Relaxed structures: AgInSe2

Hydrostatic pressure was applied to AgInSe2. The atoms and the lattice relaxed at each pressure.

AgInSe2 (I-42d), at 1.5 GPa, relaxed in PBEsol (Quantum ESPRESSO):
{"group": "I-42d", "cell": {"a": 6.012, "c": 11.762}, "sites": [["Ag", "4a", 0, 0, 0], ["In", "4b", 0, 0, 0.5], ["Se", "8d", 0.2489, 0.25, 0.125]]}

AgInSe2 (I-42d), at 3 GPa, relaxed in PBEsol (Quantum ESPRESSO):
{"group": "I-42d", "cell": {"a": 5.97, "c": 11.658}, "sites": [["Ag", "4a", 0, 0, 0], ["In", "4b", 0, 0, 0.5], ["Se", "8d", 0.2483, 0.25, 0.125]]}

AgInSe2 (I-42d), at 6 GPa, relaxed in PBEsol (Quantum ESPRESSO):
{"group": "I-42d", "cell": {"a": 5.904, "c": 11.457}, "sites": [["Ag", "4a", 0, 0, 0], ["In", "4b", 0, 0, 0.5], ["Se", "8d", 0.2472, 0.25, 0.125]]}
